Crystal record: HgCdSSe (P63mc)

This crystal was derived from HgZnSSe (P63mc; itself made from ZnS by substitution) by replacing Zn by Cd.

Structure relaxed by HSE06 in our DFT code. Also run on that structure: TASK (GPAW). Relaxed separately: r2SCAN (our DFT code) and the machine-learned potential PET-OMat-S.

Computing times, on virtual CPUs of a shared AMD EPYC server
Method | k-points | One run
HSE06 (our DFT code) | 7×7×2 | 65 s on 4 CPUs
r2SCAN (our DFT code) | 7×7×2 | 64 s on 1 CPU
TASK (GPAW) | 7×7×2 | not given
LMBJ (VASP) | 7×7×2 | not given
N12-SX (VASP) | 4×4×1 | not given
PET-OMat-S | n/a | under 1 s on 1 CPU
One run is the wall time to compute the 8-atom cell from scratch, at fixed geometry with those k-points, plus any analysis of its bands, orbitals and charges, which differs between methods.

Spin-orbit coupling is left out of the properties listed below, though the crystal holds Hg. The formation energy's elemental references include the S8 molecule.

The crystal is hexagonal (P63mc). Its primitive cell in POSCAR format:
HgCdSSe
1.0
4.268 0 0
-2.134 3.6962 0
0 0 13.9166
S Cd Se Hg
2 2 2 2
Direct
0 0 0.6877
0 0 0.1877
0 0 0.5045
0 0 0.0045
0.6667 0.3333 0.9374
0.3333 0.6667 0.4374
0.6667 0.3333 0.7455
0.3333 0.6667 0.2455

Cd has 1 S at 2.55 and 3 Se at 2.63 Å; Hg has 3 S at 2.59 and 1 Se at 2.67 Å.

At 0 K, HSE06 finds no imaginary vibration at the zone centre.

Property | Method and value
Band gap (eV) | HSE06 gives 0.74, r2SCAN gives 0.21, TASK gives 0.90
Formation energy (eV/atom) | HSE06 gives −0.510, r2SCAN gives −0.498, PET-OMat-S gives −0.379
Volume per atom (Å³) | HSE06 gives 27.44, r2SCAN gives 27.42, PET-OMat-S gives 28.44
Bulk modulus (GPa) | PET-OMat-S gives 46
Shear modulus (GPa) | PET-OMat-S gives 15
Debye temperature from elasticity (K) | PET-OMat-S gives 170

The force field Stillinger-Weber disagrees on the Debye temperature from elasticity, giving 228 K.